Relaxed structures: YNiCuZn

In YNiCuZn, every Y atom was replaced by Sc, La or Lu. Each began in the structure of YNiCuZn, and the atoms and the lattice relaxed within its symmetry.

YNiCuZn (R3m), relaxed in LDA (VASP):
{"group": "R3m", "cell": {"a": 4.092, "c": 13.149}, "sites": [["Cu", "3a", 0, 0, 0.7947], ["Ni", "3a", 0, 0, 0.2047], ["Y", "3a", 0, 0, 0.0001], ["Zn", "3a", 0, 0, 0.5077]]}

YNiCuZn (R3m), relaxed in BEEF-vdW (VASP):
{"group": "R3m", "cell": {"a": 4.251, "c": 13.347}, "sites": [["Cu", "3a", 0, 0, 0.7908], ["Ni", "3a", 0, 0, 0.208], ["Y", "3a", 0, 0, 0.9998], ["Zn", "3a", 0, 0, 0.5087]]}

YNiCuZn (R3m), relaxed in r2SCAN+rVV10 (our DFT code):
{"group": "R3m", "cell": {"a": 4.14, "c": 13.45}, "sites": [["Cu", "3a", 0, 0, 0.7964], ["Ni", "3a", 0, 0, 0.2029], ["Y", "3a", 0, 0, 0], ["Zn", "3a", 0, 0, 0.5079]]}

YNiCuZn (R3m), relaxed in HSE06 (our DFT code):
{"group": "R3m", "cell": {"a": 4.225, "c": 13.3}, "sites": [["Cu", "3a", 0, 0, 0.2057], ["Ni", "3a", 0, 0, 0.7957], ["Y", "3a", 0, 0, 0.9998], ["Zn", "3a", 0, 0, 0.4914]]}

ScNiCuZn (F-43m), relaxed in PBEsol (our DFT code):
{"group": "F-43m", "cell": {"a": 6.023}, "sites": [["Cu", "4b", 0, 0, 0.5], ["Ni", "4a", 0, 0, 0], ["Sc", "4c", 0.25, 0.25, 0.25], ["Zn", "4d", 0.25, 0.25, 0.75]]}

ScNiCuZn (started in F-43m), relaxed in LDA (VASP):
{"group": "R3m", "cell": {"a": 4.212, "c": 10.317}, "sites": [["Cu", "3a", 0, 0, 0.2483], ["Ni", "3a", 0, 0, 0.7481], ["Sc", "3a", 0, 0, 0.9982], ["Zn", "3a", 0, 0, 0.4982]]}

ScNiCuZn (started in F-43m), relaxed in BEEF-vdW (VASP):
{"group": "R3m", "cell": {"a": 4.357, "c": 10.672}, "sites": [["Cu", "3a", 0, 0, 0.2482], ["Ni", "3a", 0, 0, 0.7482], ["Sc", "3a", 0, 0, 0.9982], ["Zn", "3a", 0, 0, 0.4981]]}

ScNiCuZn (started in F-43m), relaxed in HSE06 (our DFT code):
{"group": "R3m", "cell": {"a": 4.323, "c": 10.59}, "sites": [["Cu", "3a", 0, 0, 0.2481], ["Ni", "3a", 0, 0, 0.7482], ["Sc", "3a", 0, 0, 0.9982], ["Zn", "3a", 0, 0, 0.4982]]}

LaNiCuZn (R3m), relaxed in PBEsol (our DFT code):
{"group": "R3m", "cell": {"a": 4.199, "c": 14.195}, "sites": [["Cu", "3a", 0, 0, 0.1985], ["La", "3a", 0, 0, 0.9991], ["Ni", "3a", 0, 0, 0.8023], ["Zn", "3a", 0, 0, 0.4927]]}

LaNiCuZn (R3m), relaxed in LDA (VASP):
{"group": "R3m", "cell": {"a": 4.154, "c": 14.046}, "sites": [["Cu", "3a", 0, 0, 0.8012], ["La", "3a", 0, 0, 0.0009], ["Ni", "3a", 0, 0, 0.198], ["Zn", "3a", 0, 0, 0.5073]]}

LaNiCuZn (R3m), relaxed in BEEF-vdW (VASP):
{"group": "R3m", "cell": {"a": 4.319, "c": 14.389}, "sites": [["Cu", "3a", 0, 0, 0.2022], ["La", "3a", 0, 0, 0.9999], ["Ni", "3a", 0, 0, 0.7987], ["Zn", "3a", 0, 0, 0.4919]]}

LaNiCuZn (R3m), relaxed in HSE06 (our DFT code):
{"group": "R3m", "cell": {"a": 4.298, "c": 14.233}, "sites": [["Cu", "3a", 0, 0, 0.8006], ["La", "3a", 0, 0, 0.0007], ["Ni", "3a", 0, 0, 0.1979], ["Zn", "3a", 0, 0, 0.5081]]}

LuNiCuZn (R3m), relaxed in PBEsol (our DFT code):
{"group": "R3m", "cell": {"a": 4.12, "c": 12.768}, "sites": [["Cu", "3a", 0, 0, 0.2094], ["Lu", "3a", 0, 0, 0.9997], ["Ni", "3a", 0, 0, 0.7911], ["Zn", "3a", 0, 0, 0.4924]]}

LuNiCuZn (R3m), relaxed in LDA (VASP):
{"group": "R3m", "cell": {"a": 4.078, "c": 12.575}, "sites": [["Cu", "3a", 0, 0, 0.7895], ["Lu", "3a", 0, 0, 0.0002], ["Ni", "3a", 0, 0, 0.2098], ["Zn", "3a", 0, 0, 0.5078]]}

LuNiCuZn (R3m), relaxed in BEEF-vdW (VASP):
{"group": "R3m", "cell": {"a": 4.238, "c": 12.878}, "sites": [["Cu", "3a", 0, 0, 0.213], ["Lu", "3a", 0, 0, 0], ["Ni", "3a", 0, 0, 0.7881], ["Zn", "3a", 0, 0, 0.4916]]}

LuNiCuZn (R3m), relaxed in r2SCAN+rVV10 (our DFT code):
{"group": "R3m", "cell": {"a": 4.124, "c": 12.79}, "sites": [["Cu", "3a", 0, 0, 0.791], ["Lu", "3a", 0, 0, 0.0001], ["Ni", "3a", 0, 0, 0.2083], ["Zn", "3a", 0, 0, 0.5079]]}

LuNiCuZn (R3m), relaxed in HSE06 (our DFT code):
{"group": "R3m", "cell": {"a": 4.205, "c": 12.919}, "sites": [["Cu", "3a", 0, 0, 0.7909], ["Lu", "3a", 0, 0, 0.0001], ["Ni", "3a", 0, 0, 0.2077], ["Zn", "3a", 0, 0, 0.5086]]}

LaNiCuZn (R3m), held on the lattice of YNiCuZn, relaxed in r2SCAN (our DFT code):
{"group": "R3m", "cell": {"a": 4.154, "c": 13.541}, "sites": [["Cu", "3a", 0, 0, 0.2024], ["La", "3a", 0, 0, 0.9994], ["Ni", "3a", 0, 0, 0.7982], ["Zn", "3a", 0, 0, 0.4926]]}

LaNiCuZn (R3m), held on the lattice of YNiCuZn, relaxed in PBEsol (our DFT code):
{"group": "R3m", "cell": {"a": 4.135, "c": 13.322}, "sites": [["Cu", "3a", 0, 0, 0.2042], ["La", "3a", 0, 0, 0.9992], ["Ni", "3a", 0, 0, 0.7959], ["Zn", "3a", 0, 0, 0.4934]]}

LaNiCuZn (R3m), held on the lattice of YNiCuZn, relaxed in LDA (VASP):
{"group": "R3m", "cell": {"a": 4.091, "c": 13.148}, "sites": [["Cu", "3a", 0, 0, 0.7951], ["La", "3a", 0, 0, 0.0007], ["Ni", "3a", 0, 0, 0.205], ["Zn", "3a", 0, 0, 0.5065]]}

LaNiCuZn (R3m), held on the lattice of YNiCuZn, relaxed in BEEF-vdW (VASP):
{"group": "R3m", "cell": {"a": 4.251, "c": 13.349}, "sites": [["Cu", "3a", 0, 0, 0.2078], ["La", "3a", 0, 0, 0.9994], ["Ni", "3a", 0, 0, 0.7925], ["Zn", "3a", 0, 0, 0.4929]]}

LaNiCuZn (R3m), held on the lattice of YNiCuZn, relaxed in HSE06 (our DFT code):
{"group": "R3m", "cell": {"a": 4.225, "c": 13.295}, "sites": [["Cu", "3a", 0, 0, 0.7949], ["La", "3a", 0, 0, 0.0006], ["Ni", "3a", 0, 0, 0.2041], ["Zn", "3a", 0, 0, 0.5077]]}
